Relaxed structures: Nb5Ru

Films of Nb5Ru with (110) faces were cut to different thicknesses. Each has the bulk's composition, and bare surfaces. The in-plane lattice was held at the bulk's, and all atoms relaxed.

Nb5Ru (P4/mmm), relaxed in r2SCAN+D3(BJ):
{"group": "P4/mmm", "cell": {"a": 3.224, "c": 9.765}, "sites": [["Nb", "1a", 0, 0, 0], ["Nb", "2g", 0, 0, 0.34], ["Nb", "2h", 0.5, 0.5, 0.1693], ["Ru", "1d", 0.5, 0.5, 0.5]]}

The (110) surface of Nb5Ru (P4/mmm), 4.5 Å film, relaxed in r2SCAN:
12
Lattice="9.8195 0 0 0 4.5829 0 0 0 15.275" pbc="T T F"
Nb 3.353 2.291 6.52
Nb 6.467 2.291 6.52
Nb 1.686 0 6.589
Nb 8.134 0 6.589
Nb 0 2.291 6.563
Ru 4.91 0 6.766
Ru 4.91 2.291 8.509
Nb 0 0 8.712
Nb 1.686 2.291 8.686
Nb 8.134 2.291 8.686
Nb 3.353 0 8.755
Nb 6.467 0 8.755

The (110) surface of Nb5Ru (P4/mmm), 4.5 Å film, relaxed in PBEsol:
12
Lattice="9.7158 0 0 0 4.5499 0 0 0 15.275" pbc="T T F"
Nb 3.307 2.275 6.531
Nb 6.409 2.275 6.531
Nb 1.667 0 6.59
Nb 8.049 0 6.59
Nb 0 2.275 6.574
Ru 4.858 0 6.763
Ru 4.858 2.275 8.512
Nb 0 0 8.701
Nb 3.307 0 8.744
Nb 6.409 0 8.744
Nb 1.667 2.275 8.685
Nb 8.049 2.275 8.685

The (110) surface of Nb5Ru (P4/mmm), 4.5 Å film, relaxed in r2SCAN+D3(BJ):
12
Lattice="9.7647 0 0 0 4.5595 0 0 0 15.275" pbc="T T F"
Nb 3.329 2.28 6.514
Nb 6.435 2.28 6.514
Nb 1.677 0 6.575
Nb 8.087 0 6.575
Nb 0 2.28 6.554
Ru 4.882 0 6.759
Ru 4.882 2.28 8.516
Nb 0 0 8.721
Nb 1.677 2.28 8.7
Nb 8.087 2.28 8.7
Nb 3.329 0 8.761
Nb 6.435 0 8.761

The (110) surface of Nb5Ru (P4/mmm), 6.8 Å film, relaxed in r2SCAN:
18
Lattice="9.8195 0 0 0 4.5829 0 0 0 17.55" pbc="T T F"
Nb 1.64 0 6.47
Nb 8.179 0 6.47
Nb 0 2.291 6.471
Nb 3.355 2.291 6.543
Nb 6.464 2.291 6.543
Ru 4.91 0 6.764
Nb 0 0 8.775
Nb 3.318 0 8.775
Nb 6.501 0 8.775
Nb 1.658 2.291 8.775
Ru 4.91 2.291 8.775
Nb 8.162 2.291 8.775
Ru 4.91 0 10.786
Nb 3.355 2.291 11.007
Nb 6.464 2.291 11.007
Nb 1.64 0 11.08
Nb 8.179 0 11.08
Nb 0 2.291 11.079

The (110) surface of Nb5Ru (P4/mmm), 6.8 Å film, relaxed in PBEsol:
18
Lattice="9.7158 0 0 0 4.5499 0 0 0 17.55" pbc="T T F"
Nb 1.628 0 6.487
Nb 8.088 0 6.487
Nb 0 2.275 6.499
Nb 3.313 2.275 6.558
Nb 6.403 2.275 6.558
Ru 4.858 0 6.771
Nb 0 0 8.775
Nb 3.275 0 8.775
Nb 6.44 0 8.775
Nb 1.64 2.275 8.775
Ru 4.858 2.275 8.775
Nb 8.076 2.275 8.775
Ru 4.858 0 10.779
Nb 3.313 2.275 10.992
Nb 6.403 2.275 10.992
Nb 1.628 0 11.063
Nb 8.088 0 11.063
Nb 0 2.275 11.051

The (110) surface of Nb5Ru (P4/mmm), 6.8 Å film, relaxed in r2SCAN+D3(BJ):
18
Lattice="9.7647 0 0 0 4.5595 0 0 0 17.55" pbc="T T F"
Nb 1.636 0 6.463
Nb 8.129 0 6.463
Nb 0 2.28 6.467
Nb 3.334 2.28 6.535
Nb 6.431 2.28 6.535
Ru 4.882 0 6.758
Nb 0 0 8.775
Nb 3.297 0 8.775
Nb 6.468 0 8.775
Nb 1.649 2.28 8.775
Ru 4.882 2.28 8.775
Nb 8.116 2.28 8.775
Ru 4.882 0 10.792
Nb 3.334 2.28 11.015
Nb 6.431 2.28 11.015
Nb 1.636 0 11.087
Nb 8.129 0 11.087
Nb 0 2.28 11.083

The (110) surface of Nb5Ru (P4/mmm), 9.1 Å film, relaxed in r2SCAN:
24
Lattice="9.8195 0 0 0 4.5829 0 0 0 19.8249" pbc="T T F"
Nb 1.676 0 6.48
Nb 8.144 0 6.48
Nb 0 2.291 6.479
Nb 3.365 2.291 6.544
Nb 6.454 2.291 6.544
Ru 4.91 0 6.781
Nb 0 0 8.73
Nb 1.642 2.291 8.732
Nb 8.178 2.291 8.732
Nb 3.324 0 8.775
Nb 6.495 0 8.775
Ru 4.91 2.291 8.79
Ru 4.91 0 11.035
Nb 1.642 0 11.093
Nb 8.178 0 11.093
Nb 0 2.291 11.095
Nb 3.324 2.291 11.05
Nb 6.495 2.291 11.05
Ru 4.91 2.291 13.044
Nb 0 0 13.346
Nb 3.365 0 13.281
Nb 6.454 0 13.281
Nb 1.676 2.291 13.345
Nb 8.144 2.291 13.345

The (110) surface of Nb5Ru (P4/mmm), 9.1 Å film, relaxed in PBEsol:
24
Lattice="9.7158 0 0 0 4.5499 0 0 0 19.8249" pbc="T T F"
Nb 1.66 0 6.506
Nb 8.056 0 6.506
Nb 0 2.275 6.51
Nb 3.324 2.275 6.567
Nb 6.391 2.275 6.567
Ru 4.858 0 6.795
Nb 0 0 8.738
Nb 1.627 2.275 8.742
Nb 8.089 2.275 8.742
Nb 3.282 0 8.784
Nb 6.433 0 8.784
Ru 4.858 2.275 8.797
Ru 4.858 0 11.028
Nb 3.282 2.275 11.041
Nb 6.433 2.275 11.041
Nb 1.627 0 11.083
Nb 8.089 0 11.083
Nb 0 2.275 11.086
Ru 4.858 2.275 13.03
Nb 0 0 13.315
Nb 3.324 0 13.258
Nb 6.391 0 13.258
Nb 1.66 2.275 13.319
Nb 8.056 2.275 13.319

The (110) surface of Nb5Ru (P4/mmm), 9.1 Å film, relaxed in r2SCAN+D3(BJ):
24
Lattice="9.7647 0 0 0 4.5595 0 0 0 19.8249" pbc="T T F"
Nb 1.667 0 6.473
Nb 8.098 0 6.473
Nb 0 2.28 6.472
Nb 3.344 2.28 6.537
Nb 6.42 2.28 6.537
Ru 4.882 0 6.777
Nb 0 0 8.732
Nb 1.634 2.28 8.735
Nb 8.131 2.28 8.735
Nb 3.303 0 8.777
Nb 6.461 0 8.777
Ru 4.882 2.28 8.794
Ru 4.882 0 11.031
Nb 3.303 2.28 11.048
Nb 6.461 2.28 11.048
Nb 1.634 0 11.09
Nb 8.131 0 11.09
Nb 0 2.28 11.092
Ru 4.882 2.28 13.048
Nb 3.344 0 13.288
Nb 6.42 0 13.288
Nb 0 0 13.353
Nb 1.667 2.28 13.352
Nb 8.098 2.28 13.352
